Crystal record: MgCu2S2Se (I-4m2)

This crystal was derived from MgZn2S2Se (I-4m2; itself made from ZnS by substitution) by replacing Zn by Cu.

Structure relaxed by PBEsol in the program VASP. Relaxed separately: the machine-learned potential PET-MAD-S 1.6.

Computing times, on virtual CPUs of a shared Intel Xeon server
Method | k-points | One run
PBEsol (VASP) | 9×9×9 | 2 min on 1 CPU
r2SCAN+D3(BJ) (VASP) | 9×9×9 | 6 min on 2 CPUs
HSE06 (VASP) | 5×5×5 | 5.7 min on 16 CPUs
PET-MAD-S 1.6 | n/a | under 1 s on 1 CPU
One run is the wall time to compute the 6-atom cell from scratch, at fixed geometry with those k-points, plus any analysis of its bands, orbitals and charges, which differs between methods.

The formation energy's elemental references include the S8 molecule. The density of states is a broadened average over interpolated bands, and can be 20% or more from the value at the Fermi level itself.

The crystal is tetragonal (I-4m2). Its primitive cell in POSCAR format:
MgCu2S2Se
1.0
0 -3.8362 0
-3.8362 0 0
1.9181 -1.9181 -7.9861
Mg S Cu Se
1 2 2 1
Direct
0 0 0
0.9069 0.5931 0.1862
0.5931 0.9069 0.8138
0.6637 0.3363 0.6725
0.3363 0.6637 0.3275
0.25 0.25 0.5

At 0 K, PBEsol in the program GPAW finds no imaginary vibration at the zone centre.

Property | PBEsol | PET-MAD-S 1.6
Formation energy (eV/atom) | −0.529 | −0.655
Volume per atom (Å³) | 19.59 | 19.96
Bulk modulus (GPa) | n/a | 72
Density of states at E_F (states/eV per atom) | 0.58 | n/a
Shear modulus (GPa) | n/a | 17
Debye temperature from elasticity (K) | n/a | 256
Highest phonon at Γ (cm⁻¹) | n/a | 349

It has no band gap in PBEsol, and the states at the Fermi level are mainly Cu d and Se p.